Y3LuAl4 (Im-3m)

This crystal was modelled from YAl (Pm-3m) by replacing 25% of the Y by Lu in an ordered pattern.

Method
The geometry is from r2SCAN (our DFT code, 500 eV cutoff) under symmetry constraints. Values from the hybrid HSE06 (our DFT code), PBEsol (our DFT code) and the machine-learned potential PET-OMat-S follow a separate relaxation.

Computing times, on virtual CPUs of a shared AMD EPYC server
Method | k-points | One run
r2SCAN (our DFT code) | 8×8×8 | 44 s on 1 CPU
PBEsol (our DFT code) | 8×8×8 | 19 s on 1 CPU
r2SCAN+SOC (our DFT code) | 8×8×8 | 59 s on 1 CPU
r2SCAN-L (VASP) | 8×8×8 | not given
HSE06 (our DFT code) | 7×7×7 | 46 s on 8 CPUs
PET-OMat-S | n/a | under 1 s on 1 CPU
One run is the wall time to compute the 8-atom cell from scratch, at fixed geometry with those k-points, plus any analysis of its bands, orbitals and charges, which differs between methods.

HSE06 tends to make a metal's bands too wide and its moments too large, so a GGA is often nearer to measurement. The density of states is a broadened average over interpolated bands, and can be 20% or more from the value at the Fermi level itself.

Properties
Property | Method and value
Formation energy (eV/atom) | r2SCAN gives −0.446, HSE06 gives −0.471, PBEsol gives −0.422, PET-OMat-S gives −0.408
Volume per atom (Å³) | r2SCAN gives 22.90, HSE06 gives 22.94, PBEsol gives 22.21, PET-OMat-S gives 22.93
Bulk modulus (GPa) | HSE06 gives 64, PBEsol gives 69, PET-OMat-S gives 65
Density of states within 0.4 eV of E_F (states/eV per atom) | r2SCAN gives 0.39, HSE06 gives 0.33, PBEsol gives 0.43
Shear modulus (GPa) | PBEsol gives 39, PET-OMat-S gives 32

It has no band gap in r2SCAN, and the states at the Fermi level are mainly Y d and Al p. It has none in HSE06 either.

Stability
At 0 K, r2SCAN finds no imaginary vibration at the zone centre. Its r2SCAN energy of mixing from YAl and LuAl in the Pm-3m structure is +7 meV/atom.

Structure
The crystal is cubic, Im-3m (No. 229), with a = 7.155 Å. Its sites are Al 8c (1/4, 1/4, 1/4); Lu 2a (0, 0, 0); Y 6b (0, 0, 1/2).